Relaxed structures: YIn3O6

In YIn3O6, every Y atom was replaced by Al, Sc or Ga. Each began in the structure of YIn3O6, and the atoms and the lattice relaxed within its symmetry.

YIn3O6 (R3), relaxed in r2SCAN (our DFT code):
{"group": "R3", "cell": {"a": 5.572, "c": 14.728}, "sites": [["In", "3a", 0, 0, 0.1443], ["In", "3a", 0, 0, 0.3572], ["In", "3a", 0, 0, 0.8549], ["O", "9b", 0.034, 0.3645, 0.4184], ["O", "9b", 0.0505, 0.6831, 0.9166], ["Y", "3a", 0, 0, 0.6388]]}

YIn3O6 (R3), relaxed in r2SCAN+rVV10 (our DFT code):
{"group": "R3", "cell": {"a": 5.562, "c": 14.653}, "sites": [["In", "3a", 0, 0, 0.1449], ["In", "3a", 0, 0, 0.6425], ["In", "3a", 0, 0, 0.8561], ["O", "9b", 0.0029, 0.3019, 0.2483], ["O", "9b", 0.0168, 0.7177, 0.75], ["Y", "3a", 0, 0, 0.3617]]}

YIn3O6 (R3), relaxed in LDA (SIESTA):
{"group": "R3", "cell": {"a": 5.556, "c": 14.543}, "sites": [["In", "3a", 0, 0, 0.143], ["In", "3a", 0, 0, 0.359], ["In", "3a", 0, 0, 0.8571], ["O", "9b", 0.037, 0.3692, 0.4177], ["O", "9b", 0.0501, 0.6799, 0.9166], ["Y", "3a", 0, 0, 0.6379]]}

AlIn3O6 (R3), relaxed in r2SCAN+rVV10 (our DFT code):
{"group": "R3", "cell": {"a": 5.317, "c": 14.008}, "sites": [["Al", "3a", 0, 0, 0.3492], ["In", "3a", 0, 0, 0.1352], ["In", "3a", 0, 0, 0.6411], ["In", "3a", 0, 0, 0.8571], ["O", "9b", 0.0018, 0.6267, 0.0823], ["O", "9b", 0.059, 0.3794, 0.9236]]}

AlIn3O6 (R3), relaxed in LDA (SIESTA):
{"group": "R3", "cell": {"a": 5.32, "c": 13.886}, "sites": [["Al", "3a", 0, 0, 0.3496], ["In", "3a", 0, 0, 0.1328], ["In", "3a", 0, 0, 0.6394], ["In", "3a", 0, 0, 0.8584], ["O", "9b", 0.0011, 0.6247, 0.0826], ["O", "9b", 0.0617, 0.3816, 0.924]]}

ScIn3O6 (R3), relaxed in r2SCAN (our DFT code):
{"group": "R3", "cell": {"a": 5.459, "c": 14.522}, "sites": [["In", "3a", 0, 0, 0.1439], ["In", "3a", 0, 0, 0.3574], ["In", "3a", 0, 0, 0.8581], ["O", "9b", 0.0037, 0.2954, 0.7485], ["O", "9b", 0.011, 0.7035, 0.2501], ["Sc", "3a", 0, 0, 0.6452]]}

ScIn3O6 (R3), relaxed in r2SCAN+rVV10 (our DFT code):
{"group": "R3", "cell": {"a": 5.45, "c": 14.457}, "sites": [["In", "3a", 0, 0, 0.1436], ["In", "3a", 0, 0, 0.3576], ["In", "3a", 0, 0, 0.8584], ["O", "9b", 0.0037, 0.2952, 0.7484], ["O", "9b", 0.0112, 0.7038, 0.25], ["Sc", "3a", 0, 0, 0.645]]}

ScIn3O6 (R3), relaxed in LDA (SIESTA):
{"group": "R3", "cell": {"a": 5.444, "c": 14.334}, "sites": [["In", "3a", 0, 0, 0.1394], ["In", "3a", 0, 0, 0.6406], ["In", "3a", 0, 0, 0.8574], ["O", "9b", 0.0397, 0.6812, 0.4167], ["O", "9b", 0.0464, 0.3742, 0.9189], ["Sc", "3a", 0, 0, 0.3556]]}

In3GaO6 (R3), relaxed in r2SCAN (our DFT code):
{"group": "R3", "cell": {"a": 5.38, "c": 14.232}, "sites": [["Ga", "3a", 0, 0, 0.3522], ["In", "3a", 0, 0, 0.1385], ["In", "3a", 0, 0, 0.6423], ["In", "3a", 0, 0, 0.8575], ["O", "9b", 0.0389, 0.6964, 0.4156], ["O", "9b", 0.051, 0.3766, 0.9209]]}

In3GaO6 (R3), relaxed in r2SCAN+rVV10 (our DFT code):
{"group": "R3", "cell": {"a": 5.369, "c": 14.165}, "sites": [["Ga", "3a", 0, 0, 0.6477], ["In", "3a", 0, 0, 0.1423], ["In", "3a", 0, 0, 0.3581], ["In", "3a", 0, 0, 0.8619], ["O", "9b", 0.008, 0.2899, 0.7457], ["O", "9b", 0.0093, 0.6366, 0.9176]]}

ScIn3O6 (R3), held on the lattice of YIn3O6, relaxed in r2SCAN (our DFT code):
{"group": "R3", "cell": {"a": 5.572, "c": 14.729}, "sites": [["In", "3a", 0, 0, 0.1441], ["In", "3a", 0, 0, 0.357], ["In", "3a", 0, 0, 0.8576], ["O", "9b", 0.0035, 0.2955, 0.7484], ["O", "9b", 0.0105, 0.703, 0.2502], ["Sc", "3a", 0, 0, 0.6454]]}

ScIn3O6 (R3), held on the lattice of YIn3O6, relaxed in PBEsol (our DFT code):
{"group": "R3", "cell": {"a": 5.566, "c": 14.7}, "sites": [["In", "3a", 0, 0, 0.1441], ["In", "3a", 0, 0, 0.3573], ["In", "3a", 0, 0, 0.8581], ["O", "9b", 0.0042, 0.2947, 0.7481], ["O", "9b", 0.012, 0.7035, 0.2502], ["Sc", "3a", 0, 0, 0.6454]]}

ScIn3O6 (R3), held on the lattice of YIn3O6, relaxed in r2SCAN+rVV10 (our DFT code):
{"group": "R3", "cell": {"a": 5.562, "c": 14.652}, "sites": [["In", "3a", 0, 0, 0.142], ["In", "3a", 0, 0, 0.6427], ["In", "3a", 0, 0, 0.8561], ["O", "9b", 0.0366, 0.6772, 0.4165], ["O", "9b", 0.0415, 0.3713, 0.9182], ["Sc", "3a", 0, 0, 0.3548]]}

ScIn3O6 (R3), held on the lattice of YIn3O6, relaxed in LDA (SIESTA):
{"group": "R3", "cell": {"a": 5.557, "c": 14.542}, "sites": [["In", "3a", 0, 0, 0.1431], ["In", "3a", 0, 0, 0.3587], ["In", "3a", 0, 0, 0.8599], ["O", "9b", 0.0052, 0.2927, 0.7477], ["O", "9b", 0.014, 0.7055, 0.2501], ["Sc", "3a", 0, 0, 0.6447]]}
